Triclinic Ag4TiGeS6 from first principles

Ag4TiGeS6 was built from Ag2GeS3 (Cc) by replacing 50% of the Ge by Ti in an ordered pattern.

The geometry is from HSE06 (420 eV cutoff). Values from r2SCAN and r2SCAN+SOC follow a separate relaxation.

Computing times, on virtual CPUs of a shared AMD EPYC server
Method | k-points | One run
HSE06 | 3×3×3 | 92 s on 2 CPUs
r2SCAN | 5×5×4 | 3.1 min on 1 CPU
r2SCAN+SOC | 5×5×4 | 2.8 min on 6 CPUs
r2SCAN0 | 3×3×3 | 2.8 min on 2 CPUs
One run is the wall time to compute the 12-atom cell from scratch, at fixed geometry with those k-points, plus any analysis of its bands, orbitals and charges, which differs between methods. Semilocal runs correct the energies, forces and stresses of HSE06 and r2SCAN0 for a coarse k-mesh, and a single run's time leaves them out.

The formation energy's elemental references include the S8 molecule. The HSE06 k-mesh is coarse, which can put its gap about 0.05 eV off.

The crystal is triclinic (P1). Its primitive cell in extended XYZ format, in Å:
12
Lattice="-0.985 3.2193 -6.1299 -0.9848 3.2856 6.1654 6.8264 0.0173 -0.0004" pbc="T T T"
S 1.057 3.934 -0.843
S 4.663 3.916 0.823
S 4.847 4.002 -2.788
S 1.6 4.008 2.799
S 2.357 0.966 1.077
S 5.825 0.927 -1.045
Ti 2.408 3.155 0.951
Ge 5.754 3.108 -1.012
Ag 5.809 3.233 -4.998
Ag 2.413 3.338 5.123
Ag 2.424 3.271 -2.911
Ag -0.829 3.331 3.023

Band gap (eV): HSE06 gives 1.94, r2SCAN gives 1.15, r2SCAN+SOC gives 1.13
Formation energy (eV/atom): HSE06 gives −0.545, r2SCAN gives −0.561, r2SCAN+SOC gives −0.560
Volume per atom (Å³): HSE06 gives 22.77, r2SCAN gives 22.39, r2SCAN+SOC gives 22.37

In HSE06 the gap is indirect. r2SCAN0 typically makes a semiconductor's gap 0.7 eV too wide. The hybrid r2SCAN0 in a DFT program disagrees on the band gap, giving 2.87 eV.

At 0 K, HSE06 finds no imaginary vibration at the zone centre, though PBEsol in a DFT program finds a vibration that is very soft or unstable. Its HSE06 energy of mixing from Ag2GeS3 and Ag2TiS3 in the Cc structure is −3 meV/atom.